Relaxed structures: GaSe

Biaxial strain was applied to GaSe in the (0001) plane. Positive strain is tensile. The atoms and the rest of the lattice relaxed, so that the only stress is the imposed one.

GaSe (R3m), -3% biaxial strain in the (0001) plane, relaxed in PBE+D3(BJ) (VASP):
{"group": "R3m", "cell": {"a": 3.66, "c": 24.202}, "sites": [["Ga", "3a", 0, 0, 0.0506], ["Ga", "3a", 0, 0, 0.9498], ["Se", "3a", 0, 0, 0.5656], ["Se", "3a", 0, 0, 0.7681]]}

GaSe (R3m), -3% biaxial strain in the (0001) plane, relaxed in LDA (CP2K):
{"group": "R3m", "cell": {"a": 3.616, "c": 24.137}, "sites": [["Ga", "3a", 0, 0, 0.05], ["Ga", "3a", 0, 0, 0.9504], ["Se", "3a", 0, 0, 0.5666], ["Se", "3a", 0, 0, 0.767]]}

GaSe (R3m), -1.5% biaxial strain in the (0001) plane, relaxed in PBE+D3(BJ) (VASP):
{"group": "R3m", "cell": {"a": 3.717, "c": 23.981}, "sites": [["Ga", "3a", 0, 0, 0.0511], ["Ga", "3a", 0, 0, 0.9493], ["Se", "3a", 0, 0, 0.5657], ["Se", "3a", 0, 0, 0.7679]]}

GaSe (R3m), -1.5% biaxial strain in the (0001) plane, relaxed in LDA (CP2K):
{"group": "R3m", "cell": {"a": 3.672, "c": 23.87}, "sites": [["Ga", "3a", 0, 0, 0.0502], ["Ga", "3a", 0, 0, 0.9494], ["Se", "3a", 0, 0, 0.2329], ["Se", "3a", 0, 0, 0.4335]]}

GaSe (R3m), +1.5% biaxial strain in the (0001) plane, relaxed in PBE+D3(BJ) (VASP):
{"group": "R3m", "cell": {"a": 3.83, "c": 23.525}, "sites": [["Ga", "3a", 0, 0, 0.0518], ["Ga", "3a", 0, 0, 0.9478], ["Se", "3a", 0, 0, 0.2322], ["Se", "3a", 0, 0, 0.4341]]}

GaSe (R3m), +1.5% biaxial strain in the (0001) plane, relaxed in LDA (CP2K):
{"group": "R3m", "cell": {"a": 3.784, "c": 23.324}, "sites": [["Ga", "3a", 0, 0, 0.0515], ["Ga", "3a", 0, 0, 0.9481], ["Se", "3a", 0, 0, 0.2327], ["Se", "3a", 0, 0, 0.4337]]}

GaSe (R3m), +3% biaxial strain in the (0001) plane, relaxed in PBE+D3(BJ) (VASP):
{"group": "R3m", "cell": {"a": 3.886, "c": 23.294}, "sites": [["Ga", "3a", 0, 0, 0.0524], ["Ga", "3a", 0, 0, 0.9472], ["Se", "3a", 0, 0, 0.2323], ["Se", "3a", 0, 0, 0.434]]}

GaSe (R3m), +3% biaxial strain in the (0001) plane, relaxed in LDA (CP2K):
{"group": "R3m", "cell": {"a": 3.84, "c": 23.039}, "sites": [["Ga", "3a", 0, 0, 0.0522], ["Ga", "3a", 0, 0, 0.9474], ["Se", "3a", 0, 0, 0.2326], ["Se", "3a", 0, 0, 0.4338]]}

GaSe (R3m), +3% biaxial strain in the (0001) plane, other dimensions held, relaxed in PBE+D3(BJ) (VASP):
{"group": "R3m", "cell": {"a": 3.886, "c": 23.765}, "sites": [["Ga", "3a", 0, 0, 0.0515], ["Ga", "3a", 0, 0, 0.9481], ["Se", "3a", 0, 0, 0.2339], ["Se", "3a", 0, 0, 0.4324]]}

GaSe (R3m), +3% biaxial strain in the (0001) plane, other dimensions held, relaxed in LDA (CP2K):
{"group": "R3m", "cell": {"a": 3.84, "c": 23.606}, "sites": [["Ga", "3a", 0, 0, 0.0511], ["Ga", "3a", 0, 0, 0.9486], ["Se", "3a", 0, 0, 0.2346], ["Se", "3a", 0, 0, 0.4317]]}
